Relaxed structures: HfTaPd2Si4

Biaxial strain was applied to HfTaPd2Si4 in the (100) plane. Positive strain is tensile. Indices refer to the conventional cell of the ordered crystal (Pm). The atoms and the rest of the lattice relaxed, so that the only stress is the imposed one.

HfTaPd2Si4 (Pm), relaxed in r2SCAN (VASP):
{"group": "Pm", "cell": {"a": 4.869, "b": 3.602, "c": 7.238, "beta": 91.05}, "sites": [["Hf", "1b", 0.1447, 0.5, 0.1676], ["Pd", "1a", 0.6619, 0, 0.3514], ["Pd", "1a", 0.8426, 0, 0.8372], ["Si", "1a", 0.165, 0, 0.4419], ["Si", "1a", 0.3389, 0, 0.9286], ["Si", "1b", 0.6443, 0.5, 0.0463], ["Si", "1b", 0.8498, 0.5, 0.5594], ["Ta", "1b", 0.3528, 0.5, 0.6676]]}

HfTaPd2Si4 (Pm), relaxed in PBE (VASP):
{"group": "Pm", "cell": {"a": 4.903, "b": 3.615, "c": 7.261, "beta": 91.33}, "sites": [["Hf", "1b", 0.1457, 0.5, 0.1685], ["Pd", "1a", 0.6618, 0, 0.3457], ["Pd", "1a", 0.8414, 0, 0.8356], ["Si", "1a", 0.1668, 0, 0.4423], ["Si", "1a", 0.3368, 0, 0.9292], ["Si", "1b", 0.6452, 0.5, 0.0494], ["Si", "1b", 0.8487, 0.5, 0.5606], ["Ta", "1b", 0.3535, 0.5, 0.6687]]}

HfTaPd2Si4 (Pm), -1% biaxial strain in the (100) plane, relaxed in r2SCAN (VASP):
{"group": "Pm", "cell": {"a": 4.909, "b": 3.565, "c": 7.17, "beta": 91.06}, "sites": [["Hf", "1b", 0.1437, 0.5, 0.1655], ["Pd", "1a", 0.6604, 0, 0.3519], ["Pd", "1a", 0.8431, 0, 0.8387], ["Si", "1a", 0.1634, 0, 0.4406], ["Si", "1a", 0.3399, 0, 0.9276], ["Si", "1b", 0.6435, 0.5, 0.0494], ["Si", "1b", 0.8514, 0.5, 0.561], ["Ta", "1b", 0.3545, 0.5, 0.6654]]}

HfTaPd2Si4 (Pm), -1% biaxial strain in the (100) plane, relaxed in PBE (VASP):
{"group": "Pm", "cell": {"a": 4.948, "b": 3.578, "c": 7.188, "beta": 91.37}, "sites": [["Hf", "1b", 0.144, 0.5, 0.1657], ["Pd", "1a", 0.6602, 0, 0.3472], ["Pd", "1a", 0.8419, 0, 0.8377], ["Si", "1a", 0.1651, 0, 0.4406], ["Si", "1a", 0.3375, 0, 0.9277], ["Si", "1b", 0.6435, 0.5, 0.0524], ["Si", "1b", 0.8514, 0.5, 0.5627], ["Ta", "1b", 0.3563, 0.5, 0.666]]}

HfTaPd2Si4 (Pm), +1% biaxial strain in the (100) plane, relaxed in r2SCAN (VASP):
{"group": "Pm", "cell": {"a": 4.83, "b": 3.637, "c": 7.315, "beta": 91.06}, "sites": [["Hf", "1b", 0.1454, 0.5, 0.1696], ["Pd", "1a", 0.6634, 0, 0.3516], ["Pd", "1a", 0.842, 0, 0.836], ["Si", "1a", 0.1667, 0, 0.4432], ["Si", "1a", 0.3376, 0, 0.9294], ["Si", "1b", 0.6447, 0.5, 0.043], ["Si", "1b", 0.8487, 0.5, 0.5578], ["Ta", "1b", 0.3515, 0.5, 0.6694]]}

HfTaPd2Si4 (Pm), +1% biaxial strain in the (100) plane, relaxed in PBE (VASP):
{"group": "Pm", "cell": {"a": 4.86, "b": 3.651, "c": 7.334, "beta": 91.4}, "sites": [["Hf", "1b", 0.1474, 0.5, 0.1713], ["Pd", "1a", 0.6639, 0, 0.3441], ["Pd", "1a", 0.8403, 0, 0.8338], ["Si", "1a", 0.1687, 0, 0.444], ["Si", "1a", 0.3355, 0, 0.9307], ["Si", "1b", 0.6466, 0.5, 0.0462], ["Si", "1b", 0.8463, 0.5, 0.5586], ["Ta", "1b", 0.3513, 0.5, 0.6713]]}

HfTaPd2Si4 (Pm), +2% biaxial strain in the (100) plane, relaxed in r2SCAN (VASP):
{"group": "Pm", "cell": {"a": 4.79, "b": 3.673, "c": 7.387, "beta": 91.07}, "sites": [["Hf", "1b", 0.1463, 0.5, 0.172], ["Pd", "1a", 0.6646, 0, 0.3512], ["Pd", "1a", 0.8413, 0, 0.8346], ["Si", "1a", 0.1682, 0, 0.445], ["Si", "1a", 0.3366, 0, 0.9307], ["Si", "1b", 0.6455, 0.5, 0.0393], ["Si", "1b", 0.8472, 0.5, 0.5558], ["Ta", "1b", 0.3503, 0.5, 0.6715]]}

HfTaPd2Si4 (Pm), +2% biaxial strain in the (100) plane, relaxed in PBE (VASP):
{"group": "Pm", "cell": {"a": 4.814, "b": 3.687, "c": 7.406, "beta": 91.57}, "sites": [["Hf", "1b", 0.1496, 0.5, 0.1747], ["Pd", "1a", 0.6663, 0, 0.3408], ["Pd", "1a", 0.8388, 0, 0.8318], ["Si", "1a", 0.171, 0, 0.4465], ["Si", "1a", 0.334, 0, 0.9331], ["Si", "1b", 0.6486, 0.5, 0.0423], ["Si", "1b", 0.8429, 0.5, 0.5561], ["Ta", "1b", 0.3488, 0.5, 0.6747]]}

HfTaPd2Si4 (Pm), +2% biaxial strain in the (100) plane, other dimensions held, relaxed in r2SCAN (VASP):
{"group": "Pm", "cell": {"a": 4.868, "b": 3.673, "c": 7.387, "beta": 91.12}, "sites": [["Hf", "1b", 0.1452, 0.5, 0.1675], ["Pd", "1a", 0.6649, 0, 0.3586], ["Pd", "1a", 0.8406, 0, 0.8385], ["Si", "1a", 0.167, 0, 0.4417], ["Si", "1a", 0.3375, 0, 0.9268], ["Si", "1b", 0.643, 0.5, 0.0413], ["Si", "1b", 0.8504, 0.5, 0.5587], ["Ta", "1b", 0.3515, 0.5, 0.6668]]}

HfTaPd2Si4 (Pm), +2% biaxial strain in the (100) plane, other dimensions held, relaxed in PBE (VASP):
{"group": "Pm", "cell": {"a": 4.903, "b": 3.687, "c": 7.406, "beta": 91.36}, "sites": [["Hf", "1b", 0.1472, 0.5, 0.169], ["Pd", "1a", 0.6659, 0, 0.3501], ["Pd", "1a", 0.8384, 0, 0.8359], ["Si", "1a", 0.1692, 0, 0.4424], ["Si", "1a", 0.3351, 0, 0.928], ["Si", "1b", 0.6451, 0.5, 0.0456], ["Si", "1b", 0.8481, 0.5, 0.5601], ["Ta", "1b", 0.3511, 0.5, 0.6689]]}
